Relaxed structures: BaScAuTe3

In BaScAuTe3, a fraction x of the Sc atoms was replaced by Lu. Every composition used one cell of 12 atoms with 2 of these sites, and the atoms and the lattice relaxed.

BaScAuTe3 (Cmcm), relaxed in optPBE-vdW (VASP):
{"group": "Cmcm", "cell": {"a": 4.422, "b": 14.9, "c": 11.337}, "sites": [["Au", "4c", 0, 0.4584, 0.25], ["Ba", "4c", 0, 0.2377, 0.75], ["Sc", "4a", 0, 0, 0], ["Te", "4c", 0, 0.077, 0.25], ["Te", "8f", 0, 0.365, 0.0397]]}

BaScAuTe3 (Cmcm), relaxed in r2SCAN0 (our DFT code):
{"group": "Cmcm", "cell": {"a": 4.381, "b": 14.848, "c": 11.228}, "sites": [["Au", "4c", 0, 0.4596, 0.75], ["Ba", "4c", 0, 0.2405, 0.25], ["Sc", "4a", 0, 0, 0], ["Te", "4c", 0, 0.0746, 0.75], ["Te", "8f", 0, 0.3666, 0.5419]]}

BaScAuTe3 (Cmcm), relaxed in AM05 (SIESTA):
{"group": "Cmcm", "cell": {"a": 4.357, "b": 14.69, "c": 11.097}, "sites": [["Au", "4c", 0, 0.4612, 0.75], ["Ba", "4c", 0, 0.2339, 0.25], ["Sc", "4a", 0, 0, 0], ["Te", "4c", 0, 0.0791, 0.75], ["Te", "8f", 0, 0.3641, 0.5378]]}

Ba2LuScAu2Te6 (C2/m), relaxed in optPBE-vdW (VASP):
{"group": "C2/m", "cell": {"a": 14.968, "b": 4.446, "c": 11.406, "beta": 91.09}, "sites": [["Au", "4i", 0.0394, 0.5, 0.2428], ["Ba", "4i", 0.2382, 0, 0.2574], ["Lu", "2a", 0, 0, 0], ["Sc", "2c", 0, 0, 0.5], ["Te", "4i", 0.0782, 0, 0.7469], ["Te", "4i", 0.1325, 0.5, 0.4586], ["Te", "4i", 0.1411, 0.5, 0.0444]]}

Ba2LuScAu2Te6 (C2/m), relaxed in r2SCAN (our DFT code):
{"group": "C2/m", "cell": {"a": 14.931, "b": 4.422, "c": 11.334, "beta": 90.92}, "sites": [["Au", "4i", 0.0386, 0.5, 0.2443], ["Ba", "4i", 0.2402, 0, 0.2566], ["Lu", "2a", 0, 0, 0], ["Sc", "2c", 0, 0, 0.5], ["Te", "4i", 0.0761, 0, 0.7471], ["Te", "4i", 0.1316, 0.5, 0.4567], ["Te", "4i", 0.1392, 0.5, 0.0466]]}

Ba2LuScAu2Te6 (C2/m), relaxed in r2SCAN0 (our DFT code):
{"group": "C2/m", "cell": {"a": 14.913, "b": 4.41, "c": 11.304, "beta": 90.94}, "sites": [["Au", "4i", 0.0381, 0.5, 0.2439], ["Ba", "4i", 0.241, 0, 0.2569], ["Lu", "2a", 0, 0, 0], ["Sc", "2c", 0, 0, 0.5], ["Te", "4i", 0.0758, 0, 0.7464], ["Te", "4i", 0.131, 0.5, 0.4565], ["Te", "4i", 0.1392, 0.5, 0.0472]]}

Ba2LuScAu2Te6 (C2/m), relaxed in AM05 (SIESTA):
{"group": "C2/m", "cell": {"a": 14.742, "b": 4.383, "c": 11.166, "beta": 90.6}, "sites": [["Au", "4i", 0.0374, 0.5, 0.2457], ["Ba", "4i", 0.2349, 0, 0.2552], ["Lu", "2a", 0, 0, 0], ["Sc", "2c", 0, 0, 0.5], ["Te", "4i", 0.0799, 0, 0.7465], ["Te", "4i", 0.134, 0.5, 0.4604], ["Te", "4i", 0.1412, 0.5, 0.0422]]}

BaLuAuTe3 (Cmcm), unstable to distortion according to a learned potential, relaxed in optPBE-vdW (VASP):
{"group": "Cmcm", "cell": {"a": 4.473, "b": 15.026, "c": 11.476}, "sites": [["Au", "4c", 0, 0.4609, 0.25], ["Ba", "4c", 0, 0.2391, 0.75], ["Lu", "4a", 0, 0, 0], ["Te", "4c", 0, 0.0791, 0.25], ["Te", "8f", 0, 0.3615, 0.0451]]}

BaLuAuTe3 (Cmcm), unstable to distortion according to a learned potential, relaxed in r2SCAN (our DFT code):
{"group": "Cmcm", "cell": {"a": 4.447, "b": 14.987, "c": 11.405}, "sites": [["Au", "4c", 0, 0.462, 0.25], ["Ba", "4c", 0, 0.241, 0.75], ["Lu", "4a", 0, 0, 0], ["Te", "4c", 0, 0.0769, 0.25], ["Te", "8f", 0, 0.3631, 0.0472]]}

BaLuAuTe3 (Cmcm), unstable to distortion according to a learned potential, relaxed in r2SCAN0 (our DFT code):
{"group": "Cmcm", "cell": {"a": 4.44, "b": 14.97, "c": 11.386}, "sites": [["Au", "4c", 0, 0.4627, 0.25], ["Ba", "4c", 0, 0.2419, 0.75], ["Lu", "4a", 0, 0, 0], ["Te", "4c", 0, 0.0768, 0.25], ["Te", "8f", 0, 0.3632, 0.0481]]}
